Ta2TiCr3P3 (Amm2)

Ta2TiCr3P3 was derived from TaCrP (P-62m) by replacing 33.3% of the Ta by Ti in an ordered pattern.

How was it computed?
r2SCAN: meta-GGA DFT (our DFT code), gave the structure
HSE06: hybrid DFT (our DFT code), relaxed for itself
PBEsol: plane-wave DFT (our DFT code), relaxed for itself

Computing times, on virtual CPUs of a shared Intel Xeon server
Method | k-points | One run
r2SCAN (our DFT code) | 6×6×10 | 2.7 min on 1 CPU
r2SCAN (VASP) | 6×6×10 | not given
PBEsol (our DFT code) | 6×6×10 | 1.8 min on 1 CPU
rSCAN (VASP) | 6×6×10 | not given
rMS-RPBEl (VASP) | 6×6×10 | not given
HSE06 (our DFT code) | 6×6×10 | 1.9 min on 6 CPUs
HSE12s (our DFT code) | 6×6×10 | 2.2 min on 6 CPUs
HSE06 (VASP) | 6×6×10 | not given
PBEsol+DMFT (w2dynamics) | 10×6×6 | not given
One run is the wall time to compute the 9-atom cell from scratch, at fixed geometry with those k-points, plus any analysis of its bands, orbitals and charges, which differs between methods. HSE06 (VASP) takes its exact exchange from every second k-point along each axis. DMFT's k-points and times are for primitive cells, which can have fewer atoms, and one run covers its bands and all the iterations of its loop.

The properties listed below are for a state with no moment on Cr. The formation energy's elemental references include orthorhombic P. HSE06 tends to make a metal's bands too wide and its moments too large, so a GGA is often nearer to measurement. The density of states is a broadened average over interpolated bands, and can be 20% or more from the value at the Fermi level itself.

Where are the atoms?
{"space_group": "Amm2 (No. 38)", "abc_angstrom": [3.27, 11.161, 6.394], "angles": [90, 90, 90], "sites": [["P", "2a", 0, 0, 0.0021], ["P", "4e", 0.5, 0.1629, 0.4982], ["Cr", "2b", 0.5, 0, 0.7482], ["Cr", "4e", 0.5, 0.1262, 0.1254], ["Ti", "2a", 0, 0, 0.4037], ["Ta", "4d", 0, 0.2976, 0.2994]]}

What does the calculation predict?
Property | Method and value
Formation energy (eV/atom) | r2SCAN gives −0.772, HSE06 gives −0.609, PBEsol gives −0.884
Volume per atom (Å³) | r2SCAN gives 12.97, HSE06 gives 12.79, PBEsol gives 12.77
Bulk modulus (GPa) | r2SCAN gives 246, PBEsol gives 251
Density of states within 0.4 eV of E_F (states/eV per atom) | r2SCAN gives 0.43, HSE06 gives 0.22, PBEsol gives 0.60

It has no band gap in r2SCAN, and the states at the Fermi level are mainly Cr d and Ta d. It has none in HSE06 or HSE12s either. Dynamical mean-field theory (PBEsol+DMFT in w2dynamics; U = 4.5 eV and J = 0.7 eV on Cr d; U = 3.7 eV and J = 0.57 eV on Ti d; a static U of 2 eV on P p) describes the paramagnet at 600 K. Such results depend on U and J, and some true Mott insulators stay metals. The paramagnet is a Fermi liquid. It has a mass enhancement of 1.2 and no large unscreened d moment.

What is known of its stability?
At 0 K, PBEsol finds no imaginary vibration at the zone centre. Its r2SCAN energy of mixing from TaCrP and TiCrP in the P-62m structure is −28 meV/atom.